Relaxed structures: Co3Al4

Films of Co3Al4 were cut with (001) or (110) faces. Each has the bulk's composition, and bare surfaces. The in-plane lattice was held at the bulk's, and all atoms relaxed.

The (110) surface of Co3Al4 (C2/m), 10.9 Å film, relaxed in PBEsol (VASP):
21
Lattice="4.7827 0.0006 0 -1.8616 5.5585 0 0 0 23.3328" pbc="T T F"
Al 2.595 1.153 7.232
Co 1.277 3.38 7.225
Al -1.119 3.569 7.354
Co 0.138 1.499 7.865
Co 1.977 4.932 8.626
Al -0.503 5.499 9.136
Al 1.059 2.888 9.532
Al 3.725 1.303 10.049
Co 0.747 4.825 10.941
Al 3.078 4.226 11.141
Co 0 2.69 11.666
Al 1.706 1.155 12.192
Co 4.036 0.556 12.392
Al 1.059 4.078 13.283
Al 3.725 2.493 13.801
Al -1.357 5.44 14.197
Co 2.807 0.449 14.707
Co -0.138 3.881 15.467
Al 1.119 1.812 15.979
Co 3.507 2.001 16.108
Al 2.188 4.228 16.101
